Relaxed structures: AgGaS2

One point defect at a time was put into AgGaS2: Ag-on-Ga antisite; Ag vacancy. The perfect cell has 32 atoms. Its lattice was held, and the atoms relaxed.

A neutral Ag-on-Ga antisite in AgGaS2 (I-42d), 32-atom cell, spin-polarized, relaxed in r2SCAN (VASP):
{"group": "I-4", "cell": {"a": 8.13, "c": 20.809}, "sites": [["Ag", "2a", 0, 0, 0], ["Ag", "4e", 0, 0, 0.2426], ["Ag", "4f", 0, 0.5, 0.0033], ["Ag", "8g", 0.2479, 0.2508, 0.127], ["Ga", "2b", 0, 0, 0.5], ["Ga", "2c", 0, 0.5, 0.25], ["Ga", "2d", 0, 0.5, 0.75], ["Ga", "8g", 0.2402, 0.2496, 0.3744], ["S", "8g", 0.0149, 0.2622, 0.3085], ["S", "8g", 0.0175, 0.769, 0.5627], ["S", "8g", 0.0184, 0.7537, 0.0673], ["S", "8g", 0.0233, 0.2733, 0.8143]]}

A neutral Ag-on-Ga antisite in AgGaS2 (I-42d), 32-atom cell, spin-polarized, relaxed in PBE (Quantum ESPRESSO) (doubtful):
{"group": "I-4", "cell": {"a": 8.166, "c": 21.245}, "sites": [["Ag", "2a", 0, 0, 0], ["Ag", "4e", 0, 0, 0.2437], ["Ag", "4f", 0, 0.5, 0.0042], ["Ag", "8g", 0.2485, 0.7494, 0.3731], ["Ga", "2b", 0, 0, 0.5], ["Ga", "2c", 0, 0.5, 0.25], ["Ga", "2d", 0, 0.5, 0.75], ["Ga", "8g", 0.2413, 0.2502, 0.3742], ["S", "8g", 0.0143, 0.2614, 0.3088], ["S", "8g", 0.0165, 0.7541, 0.0674], ["S", "8g", 0.0171, 0.7672, 0.5625], ["S", "8g", 0.0211, 0.2717, 0.8141]]}

A neutral Ag vacancy in AgGaS2 (I-42d), 32-atom cell, spin-polarized, relaxed in r2SCAN (VASP):
{"group": "I-4", "cell": {"a": 8.13, "c": 20.809}, "sites": [["Ag", "2b", 0, 0, 0.5], ["Ag", "2c", 0, 0.5, 0.25], ["Ag", "2d", 0, 0.5, 0.75], ["Ag", "8g", 0.2404, 0.7535, 0.121], ["Ga", "4e", 0, 0, 0.2508], ["Ga", "4f", 0, 0.5, 0.0032], ["Ga", "8g", 0.2456, 0.2517, 0.1226], ["S", "8g", 0.0168, 0.7683, 0.3138], ["S", "8g", 0.0174, 0.2703, 0.5627], ["S", "8g", 0.0201, 0.7692, 0.8125], ["S", "8g", 0.0228, 0.2586, 0.0574]]}
